Relaxed structures: SrCo2GeP

Films of SrCo2GeP with (100) faces were cut to different thicknesses. Each has the bulk's composition, and bare surfaces. The in-plane lattice was held at the bulk's, and all atoms relaxed.

SrCo2GeP (I4mm), relaxed in PBEsol:
{"group": "I4mm", "cell": {"a": 3.768, "c": 11.655}, "sites": [["Co", "4b", 0, 0.5, 0.2658], ["Ge", "2a", 0, 0, 0.65], ["P", "2a", 0, 0, 0.3583], ["Sr", "2a", 0, 0, 0.9997]]}

The (100) surface of SrCo2GeP (I4mm), 3.8 Å film, relaxed in r2SCAN:
10
Lattice="3.7725 0 0 0 12.0348 0 0 0 14.8838" pbc="T T F"
Ge 1.886 9.76 5.355
Co 0 8.765 6.013
P 1.886 2.28 6.784
Sr 0 11.776 7.338
Co 0 3.048 7.352
Sr 1.886 5.759 7.546
Co 1.886 9.065 7.532
P 0 8.297 8.1
Co 1.886 2.748 8.871
Ge 0 3.743 9.529

The (100) surface of SrCo2GeP (I4mm), 3.8 Å film, relaxed in PBEsol:
10
Lattice="3.7676 0 0 0 11.6546 0 0 0 14.8838" pbc="T T F"
Ge 1.884 9.372 5.381
Co 0 8.468 6.133
P 1.884 2.251 6.653
Co 0 2.984 7.263
Sr 0 11.429 7.43
Sr 1.884 5.601 7.454
Co 1.884 8.811 7.621
P 0 8.079 8.231
Co 1.884 2.641 8.751
Ge 0 3.544 9.503

The (100) surface of SrCo2GeP (I4mm), 5.7 Å film, relaxed in r2SCAN:
15
Lattice="3.7725 0 0 0 12.0348 0 0 0 16.7676" pbc="T T F"
Sr 1.886 5.714 6.1
P 1.886 2.377 6.343
Co 0 3.195 6.612
Co 0 8.615 6.941
Ge 1.886 9.904 6.96
Sr 0 0.347 8.384
Co 1.886 3.254 8.384
Ge 0 4.555 8.384
P 0 7.051 8.384
Co 1.886 7.999 8.384
Co 0 8.615 9.826
Ge 1.886 9.904 9.808
Co 0 3.195 10.156
P 1.886 2.377 10.425
Sr 1.886 5.714 10.667

The (100) surface of SrCo2GeP (I4mm), 5.7 Å film, relaxed in PBEsol:
15
Lattice="3.7676 0 0 0 11.6546 0 0 0 16.7676" pbc="T T F"
Sr 1.884 5.568 6.11
P 1.884 2.223 6.353
Co 0 3.052 6.606
Co 0 8.387 6.948
Ge 1.884 9.656 6.929
Sr 0 0.328 8.384
Co 1.884 3.104 8.384
Ge 0 4.401 8.384
P 0 6.827 8.384
Co 1.884 7.771 8.384
Co 0 8.387 9.82
Ge 1.884 9.656 9.838
Co 0 3.052 10.162
P 1.884 2.223 10.415
Sr 1.884 5.568 10.658

The (100) surface of SrCo2GeP (I4mm), 7.5 Å film, relaxed in r2SCAN:
20
Lattice="3.7725 0 0 0 12.0348 0 0 0 18.6515" pbc="T T F"
Ge 1.886 9.607 6.287
P 1.886 2.515 6.432
Sr 1.886 5.753 6.536
Co 0 8.441 6.726
Co 0 3.281 6.927
Sr 0 0.147 7.614
Co 1.886 8.521 8.397
Co 1.886 3.057 8.587
P 0 7.493 8.61
Ge 0 4.389 8.919
Ge 1.886 10.407 9.732
P 1.886 1.476 10.041
Co 0 9.074 10.064
Co 0 2.504 10.255
Sr 1.886 6.165 11.037
Co 1.886 9.299 11.724
Co 1.886 2.424 11.925
Sr 0 11.77 12.116
P 0 8.533 12.22
Ge 0 3.59 12.364

The (100) surface of SrCo2GeP (I4mm), 7.5 Å film, relaxed in PBEsol:
20
Lattice="3.7676 0 0 0 11.6546 0 0 0 18.6515" pbc="T T F"
P 1.884 2.606 6.454
Sr 1.884 5.715 6.57
Ge 1.884 9.292 6.704
Co 0 3.337 7.038
Co 0 8.188 7.23
Sr 0 0.229 7.32
Co 1.884 3.01 8.64
Co 1.884 7.909 8.745
P 0 6.925 8.934
Ge 0 4.316 9.133
Ge 1.884 10.143 9.519
P 1.884 1.097 9.718
Co 0 2.082 9.906
Co 0 8.837 10.012
Sr 1.884 6.056 11.332
Co 1.884 2.361 11.422
Co 1.884 9.164 11.614
Ge 0 3.464 11.947
Sr 0 11.543 12.082
P 0 8.433 12.197
